Relaxed structures: ZrTi5N6

In ZrTi5N6, every Ti atom was replaced by Mo or Hf. Each began in the structure of ZrTi5N6, and the atoms and the lattice relaxed within its symmetry.

ZrTi5N6 (C2/m), relaxed in r2SCAN+rVV10 (VASP):
{"group": "C2/m", "cell": {"a": 15.779, "b": 3.041, "c": 5.266, "beta": 109.43}, "sites": [["N", "4i", 0.0861, 0, 0.4278], ["N", "4i", 0.0888, 0.5, 0.9137], ["N", "4i", 0.2493, 0, 0.2505], ["Ti", "2d", 0, 0.5, 0.5], ["Ti", "4i", 0.1686, 0, 0.8318], ["Ti", "4i", 0.1695, 0.5, 0.3399], ["Zr", "2a", 0, 0, 0]]}

ZrTi5N6 (C2/m), relaxed in AM05 (SIESTA):
{"group": "C2/m", "cell": {"a": 15.707, "b": 3.026, "c": 5.241, "beta": 109.44}, "sites": [["N", "4i", 0.0862, 0, 0.4284], ["N", "4i", 0.0891, 0.5, 0.9132], ["N", "4i", 0.2493, 0, 0.2508], ["Ti", "2d", 0, 0.5, 0.5], ["Ti", "4i", 0.1687, 0, 0.8321], ["Ti", "4i", 0.1693, 0.5, 0.3393], ["Zr", "2a", 0, 0, 0]]}

ZrMo5N6 (C2/m), unstable to distortion according to a learned potential, relaxed in PBE (VASP):
{"group": "C2/m", "cell": {"a": 17.353, "b": 2.968, "c": 5.105, "beta": 106.51}, "sites": [["Mo", "2d", 0, 0.5, 0.5], ["Mo", "4i", 0.1636, 0.5, 0.9525], ["Mo", "4i", 0.1744, 0, 0.5398], ["N", "4i", 0.0834, 0, 0.7274], ["N", "4i", 0.0956, 0.5, 0.2663], ["N", "4i", 0.2399, 0, 0.2302], ["Zr", "2a", 0, 0, 0]]}

ZrMo5N6 (C2/m), unstable to distortion according to a learned potential, relaxed in r2SCAN+rVV10 (VASP):
{"group": "C2/m", "cell": {"a": 17.425, "b": 2.953, "c": 5.059, "beta": 106.8}, "sites": [["Mo", "2d", 0, 0.5, 0.5], ["Mo", "4i", 0.1644, 0.5, 0.3759], ["Mo", "4i", 0.1734, 0, 0.8048], ["N", "4i", 0.0836, 0, 0.4367], ["N", "4i", 0.0957, 0.5, 0.9277], ["N", "4i", 0.2404, 0, 0.2465], ["Zr", "2a", 0, 0, 0]]}

ZrMo5N6 (C2/m), unstable to distortion according to a learned potential, relaxed in AM05 (SIESTA):
{"group": "C2/m", "cell": {"a": 17.146, "b": 2.939, "c": 5.066, "beta": 106.08}, "sites": [["Mo", "2d", 0, 0.5, 0.5], ["Mo", "4i", 0.1628, 0.5, 0.952], ["Mo", "4i", 0.1756, 0, 0.5386], ["N", "4i", 0.0833, 0, 0.7246], ["N", "4i", 0.096, 0.5, 0.2681], ["N", "4i", 0.2392, 0, 0.2264], ["Zr", "2a", 0, 0, 0]]}

ZrHf5N6 (C2/m), relaxed in PBE (VASP):
{"group": "C2/m", "cell": {"a": 16.706, "b": 3.211, "c": 5.568, "beta": 109.41}, "sites": [["Hf", "2d", 0, 0.5, 0.5], ["Hf", "4i", 0.1659, 0.5, 0.9999], ["Hf", "4i", 0.1669, 0, 0.4998], ["N", "4i", 0.0846, 0, 0.7459], ["N", "4i", 0.086, 0.5, 0.2583], ["N", "4i", 0.25, 0.5, 0.7512], ["Zr", "2a", 0, 0, 0]]}

ZrHf5N6 (C2/m), relaxed in r2SCAN+rVV10 (VASP):
{"group": "C2/m", "cell": {"a": 16.607, "b": 3.191, "c": 5.535, "beta": 109.42}, "sites": [["Hf", "2d", 0, 0.5, 0.5], ["Hf", "4i", 0.1657, 0.5, 0.9999], ["Hf", "4i", 0.167, 0, 0.4998], ["N", "4i", 0.0849, 0, 0.7451], ["N", "4i", 0.0864, 0.5, 0.2599], ["N", "4i", 0.2499, 0.5, 0.7514], ["Zr", "2a", 0, 0, 0]]}

ZrHf5N6 (C2/m), relaxed in AM05 (SIESTA):
{"group": "C2/m", "cell": {"a": 16.583, "b": 3.189, "c": 5.527, "beta": 109.42}, "sites": [["Hf", "2d", 0, 0.5, 0.5], ["Hf", "4i", 0.166, 0.5, 0.9997], ["Hf", "4i", 0.1669, 0, 0.4998], ["N", "4i", 0.0845, 0, 0.7462], ["N", "4i", 0.0857, 0.5, 0.2576], ["N", "4i", 0.25, 0, 0.2488], ["Zr", "2a", 0, 0, 0]]}

ZrMo5N6 (C2/m), held on the lattice of ZrTi5N6, relaxed in PBE (VASP):
{"group": "C2/m", "cell": {"a": 15.84, "b": 3.053, "c": 5.287, "beta": 109.43}, "sites": [["Mo", "2d", 0, 0.5, 0.5], ["Mo", "4i", 0.152, 0, 0.8053], ["Mo", "4i", 0.1837, 0.5, 0.3498], ["N", "4i", 0.089, 0.5, 0.9349], ["N", "4i", 0.0894, 0, 0.4064], ["N", "4i", 0.2492, 0.5, 0.7832], ["Zr", "2a", 0, 0, 0]]}

ZrMo5N6 (C2/m), held on the lattice of ZrTi5N6, relaxed in r2SCAN+rVV10 (VASP):
{"group": "C2/m", "cell": {"a": 15.779, "b": 3.041, "c": 5.266, "beta": 109.43}, "sites": [["Mo", "2d", 0, 0.5, 0.5], ["Mo", "4i", 0.1514, 0, 0.8058], ["Mo", "4i", 0.1849, 0.5, 0.3511], ["N", "4i", 0.0891, 0.5, 0.9372], ["N", "4i", 0.0902, 0, 0.406], ["N", "4i", 0.2488, 0.5, 0.784], ["Zr", "2a", 0, 0, 0]]}

ZrMo5N6 (C2/m), held on the lattice of ZrTi5N6, relaxed in AM05 (SIESTA):
{"group": "C2/m", "cell": {"a": 15.707, "b": 3.026, "c": 5.241, "beta": 109.43}, "sites": [["Mo", "2d", 0, 0.5, 0.5], ["Mo", "4i", 0.1525, 0, 0.8054], ["Mo", "4i", 0.183, 0.5, 0.3495], ["N", "4i", 0.0891, 0, 0.4061], ["N", "4i", 0.0891, 0.5, 0.9347], ["N", "4i", 0.2495, 0.5, 0.784], ["Zr", "2a", 0, 0, 0]]}
